Computed properties of Zr2NiGa3 (R-3m)

This crystal was modelled from Zr2AuAl3 (R-3m) by replacing Al by Ga, then replacing Au by Ni.

Method
Structure relaxed by r2SCAN in the program VASP. Relaxed separately: PBEsol (VASP) and the machine-learned potential PET-OMat-S.

Computing times, on virtual CPUs of a shared Intel Xeon server
Method | k-points | One run
r2SCAN (VASP) | 8×8×8 | not given
PBEsol (VASP) | 8×8×8 | not given
mBEEF (VASP) | 8×8×8 | not given
PET-OMat-S | n/a | under 1 s on 1 CPU
PBEsol+DMFT (w2dynamics) | 10×10×10 | 4.8 min on 8 CPUs
One run is the wall time to compute the 6-atom cell from scratch, at fixed geometry with those k-points, plus any analysis of its bands, orbitals and charges, which differs between methods. DMFT's k-points and times are for primitive cells, which can have fewer atoms, and one run covers its bands and all the iterations of its loop.

The properties listed below are for a state with no moment on Ni. The density of states is a broadened average over interpolated bands, and can be 20% or more from the value at the Fermi level itself.

Structure
The crystal is trigonal (R-3m). Its primitive cell in extended XYZ format, in Å:
6
Lattice="-2.4684 -3.6005 2.6103 -5.0855 0.0861 0 -2.4684 -3.6005 -2.6103" pbc="T T T"
Ga -1.234 -1.8 -1.305
Ga -1.234 -1.8 1.305
Ga -2.543 0.043 0
Zr -3.743 -2.657 0
Zr -6.28 -4.458 0
Ni 0 0 0

Properties
Method | Formation energy (eV/atom) | Volume per atom (Å³) | Bulk modulus (GPa) | Density of states at E_F (states/eV per atom)
r2SCAN | −0.607 | 16.12 | n/a | 0.80
PBEsol | −0.612 | 15.81 | n/a | 0.92
PET-OMat-S | −0.564 | 16.43 | 121 | n/a

It has no band gap in r2SCAN, and the states at the Fermi level are mainly Zr d and Ni d. Dynamical mean-field theory (PBEsol+DMFT in w2dynamics; U = 8.5 eV and J = 0.93 eV on Ni d) describes the paramagnet at 600 K. Such results depend on U and J. The paramagnet is a Fermi liquid. It has a mass enhancement of 1.1 and no large unscreened d moment.

Stability
At 0 K, PET-OMat-S finds no imaginary vibration in a supercell of 48 atoms.